Relaxed structures: SrCa2In2As4

In SrCa2In2As4, every In atom was replaced by Al, Ga or Tl. Each began in the structure of SrCa2In2As4, and the atoms and the lattice relaxed within its symmetry.

SrCa2In2As4 (C2/m), relaxed in r2SCAN:
{"group": "C2/m", "cell": {"a": 14.394, "b": 4.284, "c": 10.981, "beta": 129.17}, "sites": [["As", "4i", 0.0883, 0.5, 0.8831], ["As", "4i", 0.237, 0.5, 0.6505], ["Ca", "4i", 0.1796, 0, 0.8005], ["In", "4i", 0.1404, 0.5, 0.347], ["Sr", "2a", 0, 0, 0]]}

SrCa2In2As4 (C2/m), relaxed in HISS:
{"group": "C2/m", "cell": {"a": 14.404, "b": 4.27, "c": 10.954, "beta": 129.06}, "sites": [["As", "4i", 0.0865, 0.5, 0.8809], ["As", "4i", 0.2395, 0.5, 0.6503], ["Ca", "4i", 0.1802, 0, 0.8009], ["In", "4i", 0.1401, 0.5, 0.3476], ["Sr", "2a", 0, 0, 0]]}

SrCa2Al2As4 (C2/m), relaxed in PBEsol:
{"group": "C2/m", "cell": {"a": 13.876, "b": 4.117, "c": 10.424, "beta": 129.25}, "sites": [["Al", "4i", 0.1996, 0.5, 0.3497], ["As", "4i", 0.0953, 0, 0.3678], ["As", "4i", 0.2036, 0.5, 0.1221], ["Ca", "4i", 0.1181, 0.5, 0.7843], ["Sr", "2a", 0, 0, 0]]}

SrCa2Al2As4 (C2/m), relaxed in HSE06:
{"group": "C2/m", "cell": {"a": 14.117, "b": 4.147, "c": 10.71, "beta": 130.19}, "sites": [["Al", "4i", 0.2035, 0.5, 0.3513], ["As", "4i", 0.0988, 0, 0.363], ["As", "4i", 0.2069, 0.5, 0.1292], ["Ca", "4i", 0.1179, 0.5, 0.7914], ["Sr", "2a", 0, 0, 0]]}

SrCa2Al2As4 (C2/m), relaxed in HISS:
{"group": "C2/m", "cell": {"a": 14.108, "b": 4.139, "c": 10.707, "beta": 130.26}, "sites": [["Al", "4i", 0.2045, 0.5, 0.3519], ["As", "4i", 0.0998, 0, 0.3623], ["As", "4i", 0.2071, 0.5, 0.1302], ["Ca", "4i", 0.1178, 0.5, 0.7912], ["Sr", "2a", 0, 0, 0]]}

SrCa2Ga2As4 (C2/m), relaxed in PBEsol:
{"group": "C2/m", "cell": {"a": 13.854, "b": 4.135, "c": 10.415, "beta": 129.49}, "sites": [["As", "4i", 0.0971, 0, 0.372], ["As", "4i", 0.2038, 0.5, 0.1179], ["Ca", "4i", 0.1142, 0.5, 0.7787], ["Ga", "4i", 0.1952, 0.5, 0.3427], ["Sr", "2a", 0, 0, 0]]}

SrCa2Ga2As4 (C2/m), relaxed in HSE06:
{"group": "C2/m", "cell": {"a": 14.171, "b": 4.168, "c": 10.809, "beta": 130.82}, "sites": [["As", "4i", 0.1003, 0, 0.364], ["As", "4i", 0.2076, 0.5, 0.1265], ["Ca", "4i", 0.1154, 0.5, 0.7906], ["Ga", "4i", 0.2019, 0.5, 0.3455], ["Sr", "2a", 0, 0, 0]]}

SrCa2Ga2As4 (C2/m), relaxed in HISS:
{"group": "C2/m", "cell": {"a": 14.148, "b": 4.154, "c": 10.782, "beta": 130.84}, "sites": [["As", "4i", 0.1019, 0, 0.3642], ["As", "4i", 0.2076, 0.5, 0.1275], ["Ca", "4i", 0.1151, 0.5, 0.7897], ["Ga", "4i", 0.2026, 0.5, 0.346], ["Sr", "2a", 0, 0, 0]]}

SrCa2Tl2As4 (C2/m), relaxed in PBEsol:
{"group": "C2/m", "cell": {"a": 14.299, "b": 4.301, "c": 10.851, "beta": 128.31}, "sites": [["As", "4i", 0.0951, 0.5, 0.8918], ["As", "4i", 0.2353, 0.5, 0.6547], ["Ca", "4i", 0.1787, 0, 0.7984], ["Sr", "2a", 0, 0, 0], ["Tl", "4i", 0.1368, 0.5, 0.3441]]}

SrCa2Tl2As4 (C2/m), relaxed in HSE06:
{"group": "C2/m", "cell": {"a": 14.521, "b": 4.329, "c": 10.933, "beta": 127.93}, "sites": [["As", "4i", 0.0917, 0.5, 0.886], ["As", "4i", 0.241, 0.5, 0.6559], ["Ca", "4i", 0.1834, 0, 0.8029], ["Sr", "2a", 0, 0, 0], ["Tl", "4i", 0.1347, 0.5, 0.3468]]}

SrCa2Tl2As4 (C2/m), relaxed in HISS:
{"group": "C2/m", "cell": {"a": 14.483, "b": 4.314, "c": 10.922, "beta": 128.12}, "sites": [["As", "4i", 0.091, 0.5, 0.8854], ["As", "4i", 0.241, 0.5, 0.6538], ["Ca", "4i", 0.1819, 0, 0.8008], ["Sr", "2a", 0, 0, 0], ["Tl", "4i", 0.1347, 0.5, 0.3465]]}

SrCa2Tl2As4 (C2/m), held on the lattice of SrCa2In2As4, relaxed in r2SCAN:
{"group": "C2/m", "cell": {"a": 14.393, "b": 4.285, "c": 10.979, "beta": 129.16}, "sites": [["As", "4i", 0.0947, 0.5, 0.8921], ["As", "4i", 0.2316, 0.5, 0.6505], ["Ca", "4i", 0.1753, 0, 0.7953], ["Sr", "2a", 0, 0, 0], ["Tl", "4i", 0.1376, 0.5, 0.3437]]}

SrCa2Tl2As4 (C2/m), held on the lattice of SrCa2In2As4, relaxed in PBEsol:
{"group": "C2/m", "cell": {"a": 14.222, "b": 4.25, "c": 10.875, "beta": 129.24}, "sites": [["As", "4i", 0.0971, 0.5, 0.8957], ["As", "4i", 0.2285, 0.5, 0.6493], ["Ca", "4i", 0.1723, 0, 0.7916], ["Sr", "2a", 0, 0, 0], ["Tl", "4i", 0.1388, 0.5, 0.3418]]}

SrCa2Tl2As4 (C2/m), held on the lattice of SrCa2In2As4, relaxed in HSE06:
{"group": "C2/m", "cell": {"a": 14.425, "b": 4.284, "c": 10.969, "beta": 128.93}, "sites": [["As", "4i", 0.0933, 0.5, 0.8898], ["As", "4i", 0.2345, 0.5, 0.651], ["Ca", "4i", 0.1777, 0, 0.7973], ["Sr", "2a", 0, 0, 0], ["Tl", "4i", 0.1368, 0.5, 0.3444]]}

SrCa2Tl2As4 (C2/m), held on the lattice of SrCa2In2As4, relaxed in HISS:
{"group": "C2/m", "cell": {"a": 14.407, "b": 4.271, "c": 10.952, "beta": 129.04}, "sites": [["As", "4i", 0.0923, 0.5, 0.8887], ["As", "4i", 0.2354, 0.5, 0.6499], ["Ca", "4i", 0.1769, 0, 0.7961], ["Sr", "2a", 0, 0, 0], ["Tl", "4i", 0.1367, 0.5, 0.3443]]}
